Relaxed structures: MoO3

Biaxial strain was applied to a sheet of MoO3 in its plane. Positive strain is tensile. Only the atoms relaxed in the strained cells.

A sheet of MoO3, relaxed in PBE (Quantum ESPRESSO):
8
Lattice="3.6793 0 0 0 3.9292 0 0 0 19.268" pbc="T T F"
O 0.92 0.123 6.442
Mo 0.92 0.277 8.115
O 0.92 2.024 8.337
O 2.759 3.916 8.671
O 0.92 0.013 10.597
O 2.759 1.905 10.931
Mo 2.759 3.652 11.153
O 2.759 3.806 12.826

A sheet of MoO3, -1.6% biaxial strain in its plane, relaxed in PBE (Quantum ESPRESSO):
8
Lattice="3.6204 0 0 0 3.8663 0 0 0 19.268" pbc="T T F"
O 0.905 0.12 6.363
Mo 0.905 0.24 8.039
O 0.905 1.992 8.293
O 2.715 3.833 8.633
O 0.905 0.033 10.635
O 2.715 1.875 10.975
Mo 2.715 3.626 11.229
O 2.715 3.747 12.905

A sheet of MoO3, -0.8% biaxial strain in its plane, relaxed in PBE (Quantum ESPRESSO):
8
Lattice="3.6498 0 0 0 3.8978 0 0 0 19.268" pbc="T T F"
O 0.912 0.122 6.405
Mo 0.912 0.259 8.079
O 0.912 2.009 8.317
O 2.737 3.874 8.654
O 0.912 0.024 10.614
O 2.737 1.889 10.951
Mo 2.737 3.639 11.189
O 2.737 3.776 12.863

A sheet of MoO3, +0.8% biaxial strain in its plane, relaxed in PBE (Quantum ESPRESSO):
8
Lattice="3.7087 0 0 0 3.9606 0 0 0 19.268" pbc="T T F"
O 0.927 0.125 6.474
Mo 0.927 0.296 8.146
O 0.927 2.04 8.353
O 2.782 3.96 8.686
O 0.927 0.001 10.582
O 2.782 1.92 10.915
Mo 2.782 3.665 11.122
O 2.782 3.836 12.794

A sheet of MoO3, +1.6% biaxial strain in its plane, relaxed in PBE (Quantum ESPRESSO):
8
Lattice="3.7381 0 0 0 3.9921 0 0 0 19.268" pbc="T T F"
O 0.935 0.124 6.505
Mo 0.935 0.314 8.175
O 0.935 2.055 8.367
O 2.804 0.012 8.699
O 0.935 3.98 10.569
O 2.804 1.937 10.901
Mo 2.804 3.679 11.094
O 2.804 3.868 12.763
